Computed properties of Na3LiCu4S4 (C2/m)

This crystal was derived from NaCuS (P63/mmc) by replacing 25% of the Na by Li in an ordered pattern.

The DFT code relaxed the cell in HSE06, with the DFT code's soft PAW datasets, plane waves to 420 eV, Gaussian smearing of 0.02 eV, and energies, forces and stresses corrected to twice the k-points along each axis by r2SCAN's change. A copy was also relaxed with r2SCAN and the machine-learned potential PET-OMat-S+D3(BJ).

Computing times, on virtual CPUs of a shared AMD EPYC server
Method | k-points | One run
HSE06 | 4×4×4 | 89 s on 2 CPUs
r2SCAN | 7×7×7 | 2.7 min on 1 CPU
r2SCAN+D3(BJ) | 7×7×7 | 67 s on 1 CPU
HSE12s | 4×4×4 | 70 s on 2 CPUs
PET-OMat-S+D3(BJ) | n/a | under 1 s on 1 CPU
One run is the wall time to compute the 12-atom cell from scratch, at fixed geometry with those k-points, plus any analysis of its bands, orbitals and charges, which differs between methods. Semilocal runs correct the energies, forces and stresses of HSE06 and HSE12s for a coarse k-mesh, and a single run's time leaves them out.

The formation energy's elemental references include the S8 molecule. The HSE06 k-mesh is coarse, which can put its gap about 0.05 eV off.

data_Na3LiCu4S4
_symmetry_space_group_name_H-M 'C2/m'
_symmetry_Int_Tables_number 12
_cell_length_a 16.942
_cell_length_b 3.922
_cell_length_c 6.817
_cell_angle_alpha 90
_cell_angle_beta 113.57
_cell_angle_gamma 90
loop_
_atom_site_label
_atom_site_fract_x
_atom_site_fract_y
_atom_site_fract_z
Li1 0 0 0
Na1 0 0.5 0.5
Na2 0.2496 0 0.2535
S1 0.3818 0 0.0456
S2 0.1225 0 0.4567
Cu1 0.1194 0 0.7895
Cu2 0.6169 0 0.2827

At 0 K, HSE06 finds no imaginary vibration at the zone centre. Its HSE06 energy of mixing from NaCuS and LiCuS in the P63/mmc structure is +8 meV/atom.

Property | HSE06 | r2SCAN | PET-OMat-S+D3(BJ)
Band gap (eV) | 1.58 | 0.86 | n/a
Formation energy (eV/atom) | −0.804 | −0.802 | −0.737
Volume per atom (Å³) | 17.30 | 17.01 | 15.96
Bulk modulus (GPa) | n/a | n/a | 55
Harmonic-mean electron mass (m_e) | n/a | 0.175 | n/a

In HSE06 the gap is direct in this ordered cell. PBEsol in a DFT program disagrees on the band gap, giving 0.42 eV.